Relaxed structures: MnFeCo2

The amount of Ni in MnFeCo2 was varied, by putting it in place of one Fe atom in cells of 32 and 16 atoms. In each cell the atoms and the lattice relaxed.

MnFeCo2 (P4/mmm), spin-polarized, relaxed in HSE06:
{"group": "P4/mmm", "cell": {"a": 4.119, "c": 2.888}, "sites": [["Co", "2e", 0, 0.5, 0.5], ["Fe", "1c", 0.5, 0.5, 0], ["Mn", "1a", 0, 0, 0]]}

Ni substituting for Fe in MnFeCo2 (P4/mmm), 12.5% Ni, spin-polarized, relaxed in r2SCAN:
{"group": "I4/mmm", "cell": {"a": 8.046, "c": 11.356}, "sites": [["Co", "16n", 0, 0.2495, 0.3754], ["Co", "16n", 0, 0.25, 0.125], ["Fe", "2a", 0, 0, 0], ["Fe", "4c", 0, 0.5, 0], ["Fe", "4d", 0, 0.5, 0.25], ["Fe", "4e", 0, 0, 0.2505], ["Mn", "8f", 0.25, 0.25, 0.25], ["Mn", "8h", 0.25, 0.25, 0.5], ["Ni", "2b", 0, 0, 0.5]]}

Ni substituting for Fe in MnFeCo2 (P4/mmm), 12.5% Ni, spin-polarized, relaxed in PBEsol:
{"group": "I4/mmm", "cell": {"a": 7.948, "c": 11.217}, "sites": [["Co", "16n", 0, 0.2491, 0.1245], ["Co", "16n", 0, 0.2523, 0.374], ["Fe", "2a", 0, 0, 0], ["Fe", "4c", 0, 0.5, 0], ["Fe", "4d", 0, 0.5, 0.25], ["Fe", "4e", 0, 0, 0.2533], ["Mn", "8f", 0.25, 0.25, 0.25], ["Mn", "8h", 0.2476, 0.2476, 0.5], ["Ni", "2b", 0, 0, 0.5]]}

Ni substituting for Fe in MnFeCo2 (P4/mmm), 25% Ni, spin-polarized, relaxed in r2SCAN:
{"group": "I4/mmm", "cell": {"a": 5.691, "c": 11.361}, "sites": [["Co", "16m", 0.2497, 0.2497, 0.1246], ["Fe", "2b", 0, 0, 0.5], ["Fe", "4e", 0, 0, 0.2491], ["Mn", "4c", 0, 0.5, 0], ["Mn", "4d", 0, 0.5, 0.25], ["Ni", "2a", 0, 0, 0]]}

Ni substituting for Fe in MnFeCo2 (P4/mmm), 25% Ni, spin-polarized, relaxed in PBEsol:
{"group": "I4/mmm", "cell": {"a": 5.621, "c": 11.167}, "sites": [["Co", "16m", 0.2473, 0.2473, 0.3746], ["Fe", "2b", 0, 0, 0.5], ["Fe", "4e", 0, 0, 0.2453], ["Mn", "4c", 0, 0.5, 0], ["Mn", "4d", 0, 0.5, 0.25], ["Ni", "2a", 0, 0, 0]]}

Ni substituting for Fe in MnFeCo2 (P4/mmm), 25% Ni, spin-polarized, relaxed in HSE06:
{"group": "I4/mmm", "cell": {"a": 5.803, "c": 11.626}, "sites": [["Co", "16m", 0.2474, 0.2474, 0.1243], ["Fe", "2b", 0, 0, 0.5], ["Fe", "4e", 0, 0, 0.2548], ["Mn", "4c", 0, 0.5, 0], ["Mn", "4d", 0, 0.5, 0.25], ["Ni", "2a", 0, 0, 0]]}
